Relaxed structures: InGa3Al2N6

In InGa3Al2N6, one Al atom in 6 (site 2 of 2) was replaced by Mg or Sn. All runs used one cell of 36 atoms, in which the atoms and the lattice relaxed.

Mg substituting for Al (site 2 of 2) in InGa3Al2N6 (P3m1), 1 in 6, relaxed in PBEsol (VASP):
{"group": "P31m", "cell": {"a": 5.581, "c": 15.822}, "sites": [["Al", "2b", "1/3", "2/3", 0.3179], ["Al", "3c", 0, 0.3383, 0.1634], ["Ga", "1a", 0, 0, 0.0052], ["Ga", "1a", 0, 0, 0.6759], ["Ga", "2b", "1/3", "2/3", 0.0027], ["Ga", "2b", "1/3", "2/3", 0.6773], ["Ga", "3c", 0, 0.3323, 0.8401], ["In", "3c", 0, 0.3355, 0.4997], ["Mg", "1a", 0, 0, 0.3163], ["N", "1a", 0, 0, 0.1292], ["N", "1a", 0, 0, 0.4462], ["N", "1a", 0, 0, 0.799], ["N", "2b", "1/3", "2/3", 0.1248], ["N", "2b", "1/3", "2/3", 0.4398], ["N", "2b", "1/3", "2/3", 0.8002], ["N", "3c", 0, 0.3319, 0.9628], ["N", "3c", 0, 0.3349, 0.6369], ["N", "3c", 0, 0.3597, 0.2813]]}

Sn substituting for Al (site 2 of 2) in InGa3Al2N6 (P3m1), 1 in 6, relaxed in PBEsol (VASP):
{"group": "P31m", "cell": {"a": 5.594, "c": 15.927}, "sites": [["Al", "2b", "1/3", "2/3", 0.6797], ["Al", "3c", 0, 0.6623, 0.8421], ["Ga", "1a", 0, 0, 0.3233], ["Ga", "1a", 0, 0, 0.9979], ["Ga", "2b", "1/3", "2/3", 0.3212], ["Ga", "2b", "1/3", "2/3", 0.9998], ["Ga", "3c", 0, 0.6678, 0.1605], ["In", "3c", 0, 0.6553, 0.4975], ["N", "1a", 0, 0, 0.1991], ["N", "1a", 0, 0, 0.5493], ["N", "1a", 0, 0, 0.8722], ["N", "2b", "1/3", "2/3", 0.1975], ["N", "2b", "1/3", "2/3", 0.5633], ["N", "2b", "1/3", "2/3", 0.876], ["N", "3c", 0, 0.6443, 0.7219], ["N", "3c", 0, 0.665, 0.3602], ["N", "3c", 0, 0.6679, 0.0365], ["Sn", "1a", 0, 0, 0.6772]]}
